Relaxed structures: BaVO2H

In BaVO2H, every Ba atom was replaced by Ca or Pb. Each began in the structure of BaVO2H, and the atoms and the lattice relaxed within its symmetry.

BaVO2H (P4/mmm), spin-polarized, relaxed in AM05 (VASP):
{"group": "P4/mmm", "cell": {"a": 3.92, "c": 3.952}, "sites": [["Ba", "1a", 0, 0, 0], ["H", "1c", 0.5, 0.5, 0], ["O", "2e", 0, 0.5, 0.5], ["V", "1d", 0.5, 0.5, 0.5]]}

BaVO2H (P4/mmm), spin-polarized, relaxed in SOGGA (VASP):
{"group": "P4/mmm", "cell": {"a": 3.909, "c": 3.922}, "sites": [["Ba", "1a", 0, 0, 0], ["H", "1c", 0.5, 0.5, 0], ["O", "2e", 0, 0.5, 0.5], ["V", "1d", 0.5, 0.5, 0.5]]}

BaVO2H (P4/mmm), spin-polarized, relaxed in r2SCAN+rVV10 (VASP):
{"group": "P4/mmm", "cell": {"a": 4.004, "c": 3.865}, "sites": [["Ba", "1a", 0, 0, 0], ["H", "1c", 0.5, 0.5, 0], ["O", "2e", 0, 0.5, 0.5], ["V", "1d", 0.5, 0.5, 0.5]]}

BaVO2H (P4/mmm), spin-polarized, relaxed in HSE06 (our DFT code):
{"group": "P4/mmm", "cell": {"a": 4.003, "c": 3.894}, "sites": [["Ba", "1a", 0, 0, 0], ["H", "1c", 0.5, 0.5, 0], ["O", "2e", 0, 0.5, 0.5], ["V", "1d", 0.5, 0.5, 0.5]]}

BaVO2H (P4/mmm), spin-polarized, relaxed in BLYP (SIESTA):
{"group": "P4/mmm", "cell": {"a": 4.061, "c": 4.035}, "sites": [["Ba", "1a", 0, 0, 0], ["H", "1c", 0.5, 0.5, 0], ["O", "2e", 0, 0.5, 0.5], ["V", "1d", 0.5, 0.5, 0.5]]}

CaVO2H (P4/mmm), not the ground state, unstable to distortion according to a learned potential, relaxed in r2SCAN (our DFT code) (doubtful):
{"group": "P4/mmm", "cell": {"a": 3.82, "c": 3.482}, "sites": [["Ca", "1a", 0, 0, 0], ["H", "1c", 0.5, 0.5, 0], ["O", "2e", 0, 0.5, 0.5], ["V", "1d", 0.5, 0.5, 0.5]]}

CaVO2H (P4/mmm), not the ground state, unstable to distortion according to a learned potential, relaxed in PBEsol (our DFT code) (doubtful):
{"group": "P4/mmm", "cell": {"a": 3.798, "c": 3.461}, "sites": [["Ca", "1a", 0, 0, 0], ["H", "1c", 0.5, 0.5, 0], ["O", "2e", 0, 0.5, 0.5], ["V", "1d", 0.5, 0.5, 0.5]]}

CaVO2H (P4/mmm), not the ground state, unstable to distortion according to a learned potential, relaxed in AM05 (VASP) (doubtful):
{"group": "P4/mmm", "cell": {"a": 3.804, "c": 3.473}, "sites": [["Ca", "1a", 0, 0, 0], ["H", "1c", 0.5, 0.5, 0], ["O", "2e", 0, 0.5, 0.5], ["V", "1d", 0.5, 0.5, 0.5]]}

CaVO2H (P4/mmm), not the ground state, unstable to distortion according to a learned potential, relaxed in SOGGA (VASP) (doubtful):
{"group": "P4/mmm", "cell": {"a": 3.795, "c": 3.459}, "sites": [["Ca", "1a", 0, 0, 0], ["H", "1c", 0.5, 0.5, 0], ["O", "2e", 0, 0.5, 0.5], ["V", "1d", 0.5, 0.5, 0.5]]}

CaVO2H (P4/mmm), not the ground state, unstable to distortion according to a learned potential, relaxed in r2SCAN+rVV10 (VASP) (doubtful):
{"group": "P4/mmm", "cell": {"a": 3.824, "c": 3.47}, "sites": [["Ca", "1a", 0, 0, 0], ["H", "1c", 0.5, 0.5, 0], ["O", "2e", 0, 0.5, 0.5], ["V", "1d", 0.5, 0.5, 0.5]]}

CaVO2H (P4/mmm), not the ground state, unstable to distortion according to a learned potential, relaxed in HSE06 (our DFT code) (doubtful):
{"group": "P4/mmm", "cell": {"a": 3.808, "c": 3.499}, "sites": [["Ca", "1a", 0, 0, 0], ["H", "1c", 0.5, 0.5, 0], ["O", "2e", 0, 0.5, 0.5], ["V", "1d", 0.5, 0.5, 0.5]]}

CaVO2H (P4/mmm), not the ground state, unstable to distortion according to a learned potential, relaxed in BLYP (SIESTA) (doubtful):
{"group": "P4/mmm", "cell": {"a": 3.897, "c": 3.548}, "sites": [["Ca", "1a", 0, 0, 0], ["H", "1c", 0.5, 0.5, 0], ["O", "2e", 0, 0.5, 0.5], ["V", "1d", 0.5, 0.5, 0.5]]}

PbVO2H (P4/mmm), spin-polarized, not the ground state, unstable to distortion according to a learned potential, relaxed in r2SCAN (our DFT code):
{"group": "P4/mmm", "cell": {"a": 3.97, "c": 3.711}, "sites": [["H", "1c", 0.5, 0.5, 0], ["O", "2e", 0, 0.5, 0.5], ["Pb", "1a", 0, 0, 0], ["V", "1d", 0.5, 0.5, 0.5]]}

PbVO2H (P4/mmm), spin-polarized, not the ground state, unstable to distortion according to a learned potential, relaxed in PBEsol (our DFT code) (doubtful):
{"group": "P4/mmm", "cell": {"a": 3.865, "c": 3.802}, "sites": [["H", "1c", 0.5, 0.5, 0], ["O", "2e", 0, 0.5, 0.5], ["Pb", "1a", 0, 0, 0], ["V", "1d", 0.5, 0.5, 0.5]]}

PbVO2H (P4/mmm), spin-polarized, not the ground state, unstable to distortion according to a learned potential, relaxed in AM05 (VASP) (doubtful):
{"group": "P4/mmm", "cell": {"a": 3.85, "c": 3.825}, "sites": [["H", "1c", 0.5, 0.5, 0], ["O", "2e", 0, 0.5, 0.5], ["Pb", "1a", 0, 0, 0], ["V", "1d", 0.5, 0.5, 0.5]]}

PbVO2H (P4/mmm), spin-polarized, not the ground state, unstable to distortion according to a learned potential, relaxed in SOGGA (VASP) (doubtful):
{"group": "P4/mmm", "cell": {"a": 3.842, "c": 3.802}, "sites": [["H", "1c", 0.5, 0.5, 0], ["O", "2e", 0, 0.5, 0.5], ["Pb", "1a", 0, 0, 0], ["V", "1d", 0.5, 0.5, 0.5]]}

PbVO2H (P4/mmm), spin-polarized, not the ground state, unstable to distortion according to a learned potential, relaxed in r2SCAN+rVV10 (VASP):
{"group": "P4/mmm", "cell": {"a": 3.965, "c": 3.652}, "sites": [["H", "1c", 0.5, 0.5, 0], ["O", "2e", 0, 0.5, 0.5], ["Pb", "1a", 0, 0, 0], ["V", "1d", 0.5, 0.5, 0.5]]}

PbVO2H (P4/mmm), spin-polarized, not the ground state, unstable to distortion according to a learned potential, relaxed in HSE06 (our DFT code):
{"group": "P4/mmm", "cell": {"a": 3.971, "c": 3.722}, "sites": [["H", "1c", 0.5, 0.5, 0], ["O", "2e", 0, 0.5, 0.5], ["Pb", "1a", 0, 0, 0], ["V", "1d", 0.5, 0.5, 0.5]]}

PbVO2H (P4/mmm), spin-polarized, not the ground state, unstable to distortion according to a learned potential, relaxed in BLYP (SIESTA):
{"group": "P4/mmm", "cell": {"a": 4.031, "c": 3.844}, "sites": [["H", "1c", 0.5, 0.5, 0], ["O", "2e", 0, 0.5, 0.5], ["Pb", "1a", 0, 0, 0], ["V", "1d", 0.5, 0.5, 0.5]]}

PbVO2H (P4/mmm), held on the lattice of BaVO2H, spin-polarized, relaxed in r2SCAN (our DFT code):
{"group": "P4/mmm", "cell": {"a": 4.005, "c": 3.895}, "sites": [["H", "1c", 0.5, 0.5, 0], ["O", "2e", 0, 0.5, 0.5], ["Pb", "1a", 0, 0, 0], ["V", "1d", 0.5, 0.5, 0.5]]}

PbVO2H (P4/mmm), held on the lattice of BaVO2H, spin-polarized, relaxed in PBEsol (our DFT code):
{"group": "P4/mmm", "cell": {"a": 3.917, "c": 3.937}, "sites": [["H", "1c", 0.5, 0.5, 0], ["O", "2e", 0, 0.5, 0.5], ["Pb", "1a", 0, 0, 0], ["V", "1d", 0.5, 0.5, 0.5]]}

PbVO2H (P4/mmm), held on the lattice of BaVO2H, spin-polarized, relaxed in AM05 (VASP):
{"group": "P4/mmm", "cell": {"a": 3.92, "c": 3.951}, "sites": [["H", "1c", 0.5, 0.5, 0], ["O", "2e", 0, 0.5, 0.5], ["Pb", "1a", 0, 0, 0], ["V", "1d", 0.5, 0.5, 0.5]]}

PbVO2H (P4/mmm), held on the lattice of BaVO2H, spin-polarized, relaxed in SOGGA (VASP):
{"group": "P4/mmm", "cell": {"a": 3.909, "c": 3.922}, "sites": [["H", "1c", 0.5, 0.5, 0], ["O", "2e", 0, 0.5, 0.5], ["Pb", "1a", 0, 0, 0], ["V", "1d", 0.5, 0.5, 0.5]]}

PbVO2H (P4/mmm), held on the lattice of BaVO2H, spin-polarized, relaxed in r2SCAN+rVV10 (VASP):
{"group": "P4/mmm", "cell": {"a": 4.004, "c": 3.864}, "sites": [["H", "1c", 0.5, 0.5, 0], ["O", "2e", 0, 0.5, 0.5], ["Pb", "1a", 0, 0, 0], ["V", "1d", 0.5, 0.5, 0.5]]}

PbVO2H (P4/mmm), held on the lattice of BaVO2H, spin-polarized, relaxed in HSE06 (our DFT code):
{"group": "P4/mmm", "cell": {"a": 4.003, "c": 3.894}, "sites": [["H", "1c", 0.5, 0.5, 0], ["O", "2e", 0, 0.5, 0.5], ["Pb", "1a", 0, 0, 0], ["V", "1d", 0.5, 0.5, 0.5]]}

PbVO2H (P4/mmm), held on the lattice of BaVO2H, spin-polarized, relaxed in BLYP (SIESTA):
{"group": "P4/mmm", "cell": {"a": 4.062, "c": 4.035}, "sites": [["H", "1c", 0.5, 0.5, 0], ["O", "2e", 0, 0.5, 0.5], ["Pb", "1a", 0, 0, 0], ["V", "1d", 0.5, 0.5, 0.5]]}
